MgWN2 (P63mc)

MgWN2 was built from ZnWN2 (P63mc; itself a constructed crystal) by replacing Zn by Mg.

Method
r2SCAN: meta-GGA DFT (our DFT code), gave the structure
HSE06: hybrid DFT (our DFT code), relaxed for itself
PBEsol: plane-wave DFT (our DFT code), relaxed for itself

Computing times, on virtual CPUs of a shared Intel Xeon server
Method | k-points | One run
r2SCAN (our DFT code) | 14×14×3 | 66 s on 1 CPU
PBEsol (our DFT code) | 14×14×3 | 36 s on 1 CPU
r2SCAN+SOC (our DFT code) | 14×14×3 | 1.7 min on 1 CPU
HSE06 (our DFT code) | 13×13×3 | 65 s on 4 CPUs
RPA@r2SCAN (VASP) | n/a | not given
One run is the wall time to compute the 8-atom cell from scratch, at fixed geometry with those k-points, plus any analysis of its bands, orbitals and charges, which differs between methods. The RPA's time for a cell covers about twenty starts of its program, on the primitive cell and several k-meshes, which count as one run.

A machine-learned potential finds that this structure, once disturbed, distorts and gains at least 250 meV per atom. Spin-orbit coupling is left out of the properties listed below, though the crystal holds W.

Structure
The crystal is hexagonal (P63mc). Its primitive cell in fractional coordinates:
a, b, c = 2.936, 2.936, 11.597 Å; α, β, γ = 90°, 90°, 120°
N 0.3333 0.6667 0.6128
N 0.6667 0.3333 0.1128
N 0.3333 0.6667 0.8349
N 0.6667 0.3333 0.3349
Mg 0.3333 0.6667 0.0029
Mg 0.6667 0.3333 0.5029
W 0.3333 0.6667 0.2304
W 0.6667 0.3333 0.7304

Properties
Property | r2SCAN | HSE06 | PBEsol
Band gap (eV) | 0.39 | 0.71 | 0.00
Formation energy (eV/atom) | −0.725 | −0.601 | −0.718
Volume per atom (Å³) | 10.82 | 10.70 | 10.76
Harmonic-mean electron mass (m_e) | 0.492 | 0.461 | n/a
Harmonic-mean hole mass (m_e) | 0.59 | 0.54 | n/a

In r2SCAN the valence edge is mainly W d and N p; the conduction edge is mainly W d and Mg s.

Experiment
A sample of this composition has been made, with a cell that fits P63/mmc (Rom et al., 2023).

Stability
At 0 K, r2SCAN finds it unstable, with imaginary vibration at the zone centre (down to 65i cm⁻¹). The RPA's numerical error is about 5 meV per atom in a crystal with a clear gap and 15 in one without, or at times three times that, so it doesn't resolve smaller differences. In RPA@r2SCAN (VASP), at the r2SCAN geometry, this crystal's formation energy from the elements is −0.631 eV/atom.